Relaxed structures: GeSi5N8

In GeSi5N8, a fraction x of the Si atoms was replaced by Sn. Every composition used one cell of 14 atoms with 5 of these sites, and the atoms and the lattice relaxed.

GeSn2Si3N8 (Pm), relaxed in PBEsol:
{"group": "Pm", "cell": {"a": 8.033, "b": 3.087, "c": 8.105, "beta": 118.55}, "sites": [["Ge", "1b", 0.1552, 0.5, 0.7519], ["N", "1a", 0.0146, 0, 0.7032], ["N", "1a", 0.2778, 0, 0.3359], ["N", "1a", 0.6933, 0, 0.3495], ["N", "1a", 0.7047, 0, 0.0083], ["N", "1b", 0.3114, 0.5, 0.6453], ["N", "1b", 0.3424, 0.5, 0.9986], ["N", "1b", 0.6983, 0.5, 0.6454], ["N", "1b", 0.9714, 0.5, 0.3113], ["Si", "1a", 0.7682, 0, 0.5882], ["Si", "1a", 0.8416, 0, 0.2493], ["Si", "1b", 0.2176, 0.5, 0.404], ["Sn", "1a", 0.4107, 0, 0.1743], ["Sn", "1b", 0.5928, 0.5, 0.8347]]}

GeSn2Si3N8 (Pm), relaxed in r2SCAN:
{"group": "Pm", "cell": {"a": 8.035, "b": 3.085, "c": 8.11, "beta": 118.72}, "sites": [["Ge", "1b", 0.1575, 0.5, 0.7538], ["N", "1a", 0.0168, 0, 0.7012], ["N", "1a", 0.2776, 0, 0.3384], ["N", "1a", 0.6934, 0, 0.3488], ["N", "1a", 0.7011, 0, 0.0069], ["N", "1b", 0.3121, 0.5, 0.6464], ["N", "1b", 0.3369, 0.5, 0.0017], ["N", "1b", 0.7023, 0.5, 0.6455], ["N", "1b", 0.97, 0.5, 0.3093], ["Si", "1a", 0.7715, 0, 0.5874], ["Si", "1a", 0.84, 0, 0.2473], ["Si", "1b", 0.2161, 0.5, 0.4051], ["Sn", "1a", 0.4095, 0, 0.1763], ["Sn", "1b", 0.595, 0.5, 0.8319]]}

GeSn3Si2N8 (Pm), relaxed in PBEsol:
{"group": "Pm", "cell": {"a": 8.287, "b": 3.176, "c": 8.371, "beta": 119.61}, "sites": [["Ge", "1b", 0.8143, 0.5, 0.595], ["N", "1a", 0.3456, 0, 0.2865], ["N", "1a", 0.3565, 0, 0.6746], ["N", "1a", 0.6953, 0, 0.9939], ["N", "1a", 0.9548, 0, 0.6712], ["N", "1b", 0.016, 0.5, 0.3417], ["N", "1b", 0.338, 0.5, 0.0062], ["N", "1b", 0.6544, 0.5, 0.6941], ["N", "1b", 0.6551, 0.5, 0.3434], ["Si", "1a", 0.5929, 0, 0.7577], ["Si", "1b", 0.4162, 0.5, 0.2412], ["Sn", "1a", 0.1786, 0, 0.4019], ["Sn", "1a", 0.2402, 0, 0.8377], ["Sn", "1b", 0.7422, 0.5, 0.155]]}

GeSn4SiN8 (Pm), relaxed in PBEsol:
{"group": "Pm", "cell": {"a": 8.485, "b": 3.27, "c": 8.527, "beta": 119.26}, "sites": [["Ge", "1b", 0.5877, 0.5, 0.7584], ["N", "1a", 0.0164, 0, 0.3115], ["N", "1a", 0.3142, 0, 0.0095], ["N", "1a", 0.6476, 0, 0.3302], ["N", "1a", 0.6691, 0, 0.7134], ["N", "1b", 0.3427, 0.5, 0.6657], ["N", "1b", 0.3567, 0.5, 0.2999], ["N", "1b", 0.6524, 0.5, 0.9993], ["N", "1b", 0.9884, 0.5, 0.6683], ["Si", "1a", 0.4159, 0, 0.2427], ["Sn", "1a", 0.7438, 0, 0.1552], ["Sn", "1a", 0.8307, 0, 0.5965], ["Sn", "1b", 0.1745, 0.5, 0.3964], ["Sn", "1b", 0.2598, 0.5, 0.8531]]}
